Relaxed structures: HgBe3S2Se2

Biaxial strain was applied to HgBe3S2Se2 in the (001) plane. Positive strain is tensile. Indices refer to the conventional cell of the ordered crystal (Pmm2). On the tetragonal axes of the simpler crystal in which S and Se aren't told apart, (001) is of the type {001}. The atoms and the rest of the lattice relaxed, so that the only stress is the imposed one.

HgBe3S2Se2 (Pmm2), relaxed in LDA (VASP):
{"group": "Pmm2", "cell": {"a": 3.598, "b": 3.632, "c": 10.742}, "sites": [["Be", "1b", 0, 0.5, 0.1439], ["Be", "1b", 0, 0.5, 0.5934], ["Be", "1c", 0.5, 0, 0.3813], ["Hg", "1c", 0.5, 0, 0.8819], ["S", "1d", 0.5, 0.5, 0.0427], ["S", "1d", 0.5, 0.5, 0.4865], ["Se", "1a", 0, 0, 0.2625], ["Se", "1a", 0, 0, 0.7077]]}

HgBe3S2Se2 (Pmm2), relaxed in SCAN+rVV10 (VASP):
{"group": "Pmm2", "cell": {"a": 3.632, "b": 3.667, "c": 10.848}, "sites": [["Be", "1b", 0, 0.5, 0.1436], ["Be", "1b", 0, 0.5, 0.594], ["Be", "1c", 0.5, 0, 0.3809], ["Hg", "1c", 0.5, 0, 0.8818], ["S", "1d", 0.5, 0.5, 0.042], ["S", "1d", 0.5, 0.5, 0.4868], ["Se", "1a", 0, 0, 0.2623], ["Se", "1a", 0, 0, 0.7086]]}

HgBe3S2Se2 (Pmm2), relaxed in LAK (VASP):
{"group": "Pmm2", "cell": {"a": 3.675, "b": 3.711, "c": 11.061}, "sites": [["Be", "1b", 0, 0.5, 0.1459], ["Be", "1b", 0, 0.5, 0.5921], ["Be", "1c", 0.5, 0, 0.3808], ["Hg", "1c", 0.5, 0, 0.8812], ["S", "1d", 0.5, 0.5, 0.0449], ["S", "1d", 0.5, 0.5, 0.486], ["Se", "1a", 0, 0, 0.2636], ["Se", "1a", 0, 0, 0.7056]]}

HgBe3S2Se2 (Pmm2), -1.6% biaxial strain in the (001) plane, relaxed in r2SCAN (our DFT code):
{"group": "Pmm2", "cell": {"a": 3.588, "b": 3.622, "c": 11.058}, "sites": [["Be", "1b", 0, 0.5, 0.1443], ["Be", "1b", 0, 0.5, 0.5937], ["Be", "1c", 0.5, 0, 0.3809], ["Hg", "1c", 0.5, 0, 0.8814], ["S", "1d", 0.5, 0.5, 0.0424], ["S", "1d", 0.5, 0.5, 0.4866], ["Se", "1a", 0, 0, 0.2627], ["Se", "1a", 0, 0, 0.708]]}

HgBe3S2Se2 (Pmm2), -1.6% biaxial strain in the (001) plane, relaxed in PBEsol (our DFT code):
{"group": "Pmm2", "cell": {"a": 3.565, "b": 3.599, "c": 10.969}, "sites": [["Be", "1b", 0, 0.5, 0.1439], ["Be", "1b", 0, 0.5, 0.5936], ["Be", "1c", 0.5, 0, 0.3813], ["Hg", "1c", 0.5, 0, 0.8817], ["S", "1d", 0.5, 0.5, 0.0422], ["S", "1d", 0.5, 0.5, 0.4866], ["Se", "1a", 0, 0, 0.2625], ["Se", "1a", 0, 0, 0.7081]]}

HgBe3S2Se2 (Pmm2), -1.6% biaxial strain in the (001) plane, relaxed in LDA (VASP):
{"group": "Pmm2", "cell": {"a": 3.541, "b": 3.574, "c": 10.903}, "sites": [["Be", "1b", 0, 0.5, 0.144], ["Be", "1b", 0, 0.5, 0.5935], ["Be", "1c", 0.5, 0, 0.3813], ["Hg", "1c", 0.5, 0, 0.8818], ["S", "1d", 0.5, 0.5, 0.0427], ["S", "1d", 0.5, 0.5, 0.4865], ["Se", "1a", 0, 0, 0.2626], ["Se", "1a", 0, 0, 0.7077]]}

HgBe3S2Se2 (Pmm2), -1.6% biaxial strain in the (001) plane, relaxed in SCAN+rVV10 (VASP):
{"group": "Pmm2", "cell": {"a": 3.574, "b": 3.608, "c": 11.006}, "sites": [["Be", "1b", 0, 0.5, 0.1438], ["Be", "1b", 0, 0.5, 0.5941], ["Be", "1c", 0.5, 0, 0.3811], ["Hg", "1c", 0.5, 0, 0.8812], ["S", "1d", 0.5, 0.5, 0.0419], ["S", "1d", 0.5, 0.5, 0.4869], ["Se", "1a", 0, 0, 0.2626], ["Se", "1a", 0, 0, 0.7085]]}

HgBe3S2Se2 (Pmm2), -1.6% biaxial strain in the (001) plane, relaxed in LAK (VASP):
{"group": "Pmm2", "cell": {"a": 3.617, "b": 3.652, "c": 11.206}, "sites": [["Be", "1b", 0, 0.5, 0.146], ["Be", "1b", 0, 0.5, 0.592], ["Be", "1c", 0.5, 0, 0.3808], ["Hg", "1c", 0.5, 0, 0.8812], ["S", "1d", 0.5, 0.5, 0.045], ["S", "1d", 0.5, 0.5, 0.4859], ["Se", "1a", 0, 0, 0.2636], ["Se", "1a", 0, 0, 0.7056]]}

HgBe3S2Se2 (Pmm2), -0.8% biaxial strain in the (001) plane, relaxed in r2SCAN (our DFT code):
{"group": "Pmm2", "cell": {"a": 3.617, "b": 3.651, "c": 10.982}, "sites": [["Be", "1b", 0, 0.5, 0.1443], ["Be", "1b", 0, 0.5, 0.5937], ["Be", "1c", 0.5, 0, 0.3809], ["Hg", "1c", 0.5, 0, 0.8815], ["S", "1d", 0.5, 0.5, 0.0424], ["S", "1d", 0.5, 0.5, 0.4866], ["Se", "1a", 0, 0, 0.2626], ["Se", "1a", 0, 0, 0.708]]}

HgBe3S2Se2 (Pmm2), -0.8% biaxial strain in the (001) plane, relaxed in PBEsol (our DFT code):
{"group": "Pmm2", "cell": {"a": 3.594, "b": 3.629, "c": 10.89}, "sites": [["Be", "1b", 0, 0.5, 0.1439], ["Be", "1b", 0, 0.5, 0.5936], ["Be", "1c", 0.5, 0, 0.3813], ["Hg", "1c", 0.5, 0, 0.8818], ["S", "1d", 0.5, 0.5, 0.0422], ["S", "1d", 0.5, 0.5, 0.4866], ["Se", "1a", 0, 0, 0.2625], ["Se", "1a", 0, 0, 0.7081]]}

HgBe3S2Se2 (Pmm2), -0.8% biaxial strain in the (001) plane, relaxed in LDA (VASP):
{"group": "Pmm2", "cell": {"a": 3.569, "b": 3.603, "c": 10.822}, "sites": [["Be", "1b", 0, 0.5, 0.144], ["Be", "1b", 0, 0.5, 0.5934], ["Be", "1c", 0.5, 0, 0.3813], ["Hg", "1c", 0.5, 0, 0.8818], ["S", "1d", 0.5, 0.5, 0.0427], ["S", "1d", 0.5, 0.5, 0.4865], ["Se", "1a", 0, 0, 0.2625], ["Se", "1a", 0, 0, 0.7077]]}

HgBe3S2Se2 (Pmm2), -0.8% biaxial strain in the (001) plane, relaxed in SCAN+rVV10 (VASP):
{"group": "Pmm2", "cell": {"a": 3.603, "b": 3.637, "c": 10.927}, "sites": [["Be", "1b", 0, 0.5, 0.1437], ["Be", "1b", 0, 0.5, 0.594], ["Be", "1c", 0.5, 0, 0.381], ["Hg", "1c", 0.5, 0, 0.8814], ["S", "1d", 0.5, 0.5, 0.042], ["S", "1d", 0.5, 0.5, 0.4868], ["Se", "1a", 0, 0, 0.2625], ["Se", "1a", 0, 0, 0.7085]]}

HgBe3S2Se2 (Pmm2), -0.8% biaxial strain in the (001) plane, relaxed in LAK (VASP):
{"group": "Pmm2", "cell": {"a": 3.646, "b": 3.682, "c": 11.134}, "sites": [["Be", "1b", 0, 0.5, 0.1459], ["Be", "1b", 0, 0.5, 0.5921], ["Be", "1c", 0.5, 0, 0.3808], ["Hg", "1c", 0.5, 0, 0.8811], ["S", "1d", 0.5, 0.5, 0.045], ["S", "1d", 0.5, 0.5, 0.4859], ["Se", "1a", 0, 0, 0.2636], ["Se", "1a", 0, 0, 0.7056]]}

HgBe3S2Se2 (Pmm2), +0.8% biaxial strain in the (001) plane, relaxed in r2SCAN (our DFT code):
{"group": "Pmm2", "cell": {"a": 3.676, "b": 3.71, "c": 10.827}, "sites": [["Be", "1b", 0, 0.5, 0.1442], ["Be", "1b", 0, 0.5, 0.5936], ["Be", "1c", 0.5, 0, 0.3809], ["Hg", "1c", 0.5, 0, 0.8817], ["S", "1d", 0.5, 0.5, 0.0424], ["S", "1d", 0.5, 0.5, 0.4866], ["Se", "1a", 0, 0, 0.2626], ["Se", "1a", 0, 0, 0.708]]}

HgBe3S2Se2 (Pmm2), +0.8% biaxial strain in the (001) plane, relaxed in PBEsol (our DFT code):
{"group": "Pmm2", "cell": {"a": 3.652, "b": 3.687, "c": 10.728}, "sites": [["Be", "1b", 0, 0.5, 0.1438], ["Be", "1b", 0, 0.5, 0.5935], ["Be", "1c", 0.5, 0, 0.3813], ["Hg", "1c", 0.5, 0, 0.882], ["S", "1d", 0.5, 0.5, 0.0422], ["S", "1d", 0.5, 0.5, 0.4866], ["Se", "1a", 0, 0, 0.2624], ["Se", "1a", 0, 0, 0.708]]}

HgBe3S2Se2 (Pmm2), +0.8% biaxial strain in the (001) plane, relaxed in LDA (VASP):
{"group": "Pmm2", "cell": {"a": 3.627, "b": 3.661, "c": 10.659}, "sites": [["Be", "1b", 0, 0.5, 0.1438], ["Be", "1b", 0, 0.5, 0.5934], ["Be", "1c", 0.5, 0, 0.3814], ["Hg", "1c", 0.5, 0, 0.882], ["S", "1d", 0.5, 0.5, 0.0427], ["S", "1d", 0.5, 0.5, 0.4866], ["Se", "1a", 0, 0, 0.2625], ["Se", "1a", 0, 0, 0.7076]]}

HgBe3S2Se2 (Pmm2), +0.8% biaxial strain in the (001) plane, relaxed in SCAN+rVV10 (VASP):
{"group": "Pmm2", "cell": {"a": 3.661, "b": 3.696, "c": 10.768}, "sites": [["Be", "1b", 0, 0.5, 0.1436], ["Be", "1b", 0, 0.5, 0.594], ["Be", "1c", 0.5, 0, 0.3809], ["Hg", "1c", 0.5, 0, 0.8818], ["S", "1d", 0.5, 0.5, 0.042], ["S", "1d", 0.5, 0.5, 0.4868], ["Se", "1a", 0, 0, 0.2623], ["Se", "1a", 0, 0, 0.7086]]}

HgBe3S2Se2 (Pmm2), +0.8% biaxial strain in the (001) plane, relaxed in LAK (VASP):
{"group": "Pmm2", "cell": {"a": 3.705, "b": 3.741, "c": 10.986}, "sites": [["Be", "1b", 0, 0.5, 0.1459], ["Be", "1b", 0, 0.5, 0.5921], ["Be", "1c", 0.5, 0, 0.3808], ["Hg", "1c", 0.5, 0, 0.8812], ["S", "1d", 0.5, 0.5, 0.0449], ["S", "1d", 0.5, 0.5, 0.486], ["Se", "1a", 0, 0, 0.2635], ["Se", "1a", 0, 0, 0.7056]]}

HgBe3S2Se2 (Pmm2), +1.6% biaxial strain in the (001) plane, relaxed in r2SCAN (our DFT code):
{"group": "Pmm2", "cell": {"a": 3.705, "b": 3.739, "c": 10.747}, "sites": [["Be", "1b", 0, 0.5, 0.1442], ["Be", "1b", 0, 0.5, 0.5936], ["Be", "1c", 0.5, 0, 0.3809], ["Hg", "1c", 0.5, 0, 0.8818], ["S", "1d", 0.5, 0.5, 0.0424], ["S", "1d", 0.5, 0.5, 0.4866], ["Se", "1a", 0, 0, 0.2625], ["Se", "1a", 0, 0, 0.7079]]}

HgBe3S2Se2 (Pmm2), +1.6% biaxial strain in the (001) plane, relaxed in PBEsol (our DFT code):
{"group": "Pmm2", "cell": {"a": 3.681, "b": 3.716, "c": 10.644}, "sites": [["Be", "1b", 0, 0.5, 0.1438], ["Be", "1b", 0, 0.5, 0.5935], ["Be", "1c", 0.5, 0, 0.3814], ["Hg", "1c", 0.5, 0, 0.8821], ["S", "1d", 0.5, 0.5, 0.0423], ["S", "1d", 0.5, 0.5, 0.4866], ["Se", "1a", 0, 0, 0.2624], ["Se", "1a", 0, 0, 0.708]]}

HgBe3S2Se2 (Pmm2), +1.6% biaxial strain in the (001) plane, relaxed in LDA (VASP):
{"group": "Pmm2", "cell": {"a": 3.656, "b": 3.69, "c": 10.575}, "sites": [["Be", "1b", 0, 0.5, 0.1438], ["Be", "1b", 0, 0.5, 0.5934], ["Be", "1c", 0.5, 0, 0.3814], ["Hg", "1c", 0.5, 0, 0.8821], ["S", "1d", 0.5, 0.5, 0.0427], ["S", "1d", 0.5, 0.5, 0.4866], ["Se", "1a", 0, 0, 0.2624], ["Se", "1a", 0, 0, 0.7076]]}

HgBe3S2Se2 (Pmm2), +1.6% biaxial strain in the (001) plane, relaxed in SCAN+rVV10 (VASP):
{"group": "Pmm2", "cell": {"a": 3.69, "b": 3.725, "c": 10.687}, "sites": [["Be", "1b", 0, 0.5, 0.1436], ["Be", "1b", 0, 0.5, 0.594], ["Be", "1c", 0.5, 0, 0.381], ["Hg", "1c", 0.5, 0, 0.8817], ["S", "1d", 0.5, 0.5, 0.042], ["S", "1d", 0.5, 0.5, 0.4869], ["Se", "1a", 0, 0, 0.2624], ["Se", "1a", 0, 0, 0.7085]]}

HgBe3S2Se2 (Pmm2), +1.6% biaxial strain in the (001) plane, relaxed in LAK (VASP):
{"group": "Pmm2", "cell": {"a": 3.734, "b": 3.771, "c": 10.911}, "sites": [["Be", "1b", 0, 0.5, 0.1458], ["Be", "1b", 0, 0.5, 0.5921], ["Be", "1c", 0.5, 0, 0.3807], ["Hg", "1c", 0.5, 0, 0.8813], ["S", "1d", 0.5, 0.5, 0.0449], ["S", "1d", 0.5, 0.5, 0.486], ["Se", "1a", 0, 0, 0.2635], ["Se", "1a", 0, 0, 0.7056]]}

HgBe3S2Se2 (Pmm2), +1.6% biaxial strain in the (001) plane, other dimensions held, relaxed in r2SCAN (our DFT code):
{"group": "Pmm2", "cell": {"a": 3.705, "b": 3.739, "c": 10.906}, "sites": [["Be", "1b", 0, 0.5, 0.1441], ["Be", "1b", 0, 0.5, 0.5939], ["Be", "1c", 0.5, 0, 0.3808], ["Hg", "1c", 0.5, 0, 0.8816], ["S", "1d", 0.5, 0.5, 0.0421], ["S", "1d", 0.5, 0.5, 0.4868], ["Se", "1a", 0, 0, 0.2625], ["Se", "1a", 0, 0, 0.7083]]}

HgBe3S2Se2 (Pmm2), +1.6% biaxial strain in the (001) plane, other dimensions held, relaxed in PBEsol (our DFT code):
{"group": "Pmm2", "cell": {"a": 3.681, "b": 3.716, "c": 10.809}, "sites": [["Be", "1b", 0, 0.5, 0.1436], ["Be", "1b", 0, 0.5, 0.5938], ["Be", "1c", 0.5, 0, 0.3812], ["Hg", "1c", 0.5, 0, 0.882], ["S", "1d", 0.5, 0.5, 0.0418], ["S", "1d", 0.5, 0.5, 0.4868], ["Se", "1a", 0, 0, 0.2623], ["Se", "1a", 0, 0, 0.7085]]}

HgBe3S2Se2 (Pmm2), +1.6% biaxial strain in the (001) plane, other dimensions held, relaxed in LDA (VASP):
{"group": "Pmm2", "cell": {"a": 3.656, "b": 3.69, "c": 10.742}, "sites": [["Be", "1b", 0, 0.5, 0.1436], ["Be", "1b", 0, 0.5, 0.5937], ["Be", "1c", 0.5, 0, 0.3812], ["Hg", "1c", 0.5, 0, 0.882], ["S", "1d", 0.5, 0.5, 0.0422], ["S", "1d", 0.5, 0.5, 0.4867], ["Se", "1a", 0, 0, 0.2624], ["Se", "1a", 0, 0, 0.7081]]}

HgBe3S2Se2 (Pmm2), +1.6% biaxial strain in the (001) plane, other dimensions held, relaxed in SCAN+rVV10 (VASP):
{"group": "Pmm2", "cell": {"a": 3.69, "b": 3.725, "c": 10.848}, "sites": [["Be", "1b", 0, 0.5, 0.1435], ["Be", "1b", 0, 0.5, 0.5942], ["Be", "1c", 0.5, 0, 0.3808], ["Hg", "1c", 0.5, 0, 0.8818], ["S", "1d", 0.5, 0.5, 0.0417], ["S", "1d", 0.5, 0.5, 0.4869], ["Se", "1a", 0, 0, 0.2622], ["Se", "1a", 0, 0, 0.7089]]}

HgBe3S2Se2 (Pmm2), +1.6% biaxial strain in the (001) plane, other dimensions held, relaxed in LAK (VASP):
{"group": "Pmm2", "cell": {"a": 3.734, "b": 3.771, "c": 11.062}, "sites": [["Be", "1b", 0, 0.5, 0.1458], ["Be", "1b", 0, 0.5, 0.5923], ["Be", "1c", 0.5, 0, 0.3806], ["Hg", "1c", 0.5, 0, 0.8811], ["S", "1d", 0.5, 0.5, 0.0447], ["S", "1d", 0.5, 0.5, 0.4861], ["Se", "1a", 0, 0, 0.2635], ["Se", "1a", 0, 0, 0.7058]]}
